Crystal record: LuScInN3 (I4mm)

LuScInN3 was built from YScInN3 (I4mm; itself made from ScN by substitution) by replacing Y by Lu.

VASP relaxed the cell in PBEsol, with PBE PAW potentials (N, Sc_sv, In_d, Lu), a 520 eV cutoff, Gaussian smearing of 0.02 eV, at least 30 steps in each loop of a response to a field. That geometry also served for the hybrid HSEsol (VASP).

Computing times, on virtual CPUs of a shared Intel Xeon server
Method | k-points | One run
PBEsol (VASP) | 8×8×8 | 71 s on 1 CPU
r2SCAN (VASP) | 8×8×8 | 3.1 min on 1 CPU
HSEsol (VASP) | 5×5×5 | 7.5 min on 16 CPUs
One run is the wall time to compute the 6-atom cell from scratch, at fixed geometry with those k-points, plus any analysis of its bands, orbitals and charges, which differs between methods.

For the thermal conductivity, force constants were fitted to randomly displaced supercells, with k-meshes of their own, for the phonons' Boltzmann equation with three-phonon, four-phonon and isotope scattering. The crystal is perfect, ordered and at its 0 K volume, and conduction by electrons is left out. With PBEsol, half of 51 measured crystals came within a fifth and nine in ten within a factor of 1.7, not counting the softest and most anharmonic, for which no value is given. A random alloy can conduct several times less than an ordered one. A learned potential lacks long-range dipole forces, and is typically 10 to 25% from DFT.

data_LuScInN3
_symmetry_space_group_name_H-M 'I4mm'
_symmetry_Int_Tables_number 107
_cell_length_a 3.268
_cell_length_b 3.268
_cell_length_c 13.881
_cell_angle_alpha 90
_cell_angle_beta 90
_cell_angle_gamma 90
loop_
_atom_site_label
_atom_site_fract_x
_atom_site_fract_y
_atom_site_fract_z
N1 0 0 0.1676
N2 0 0 0.8266
N3 0 0 0.5028
Sc1 0 0 0.6663
Lu1 0 0 0.3336
In1 0 0 0.0031

Method | Band gap (eV) | Formation energy (eV/atom) | Volume per atom (Å³) | Mean lattice thermal conductivity at 300 K (W/(m K))
PBEsol | 0.35 | −1.259 | 12.36 | 11.25
HSEsol | 1.50 | n/a | n/a | n/a

In PBEsol the gap is nearly direct; the valence edge is mainly N p; the conduction edge is mainly Sc d and Lu d.

At 0 K, PBEsol finds no imaginary vibration at the zone centre.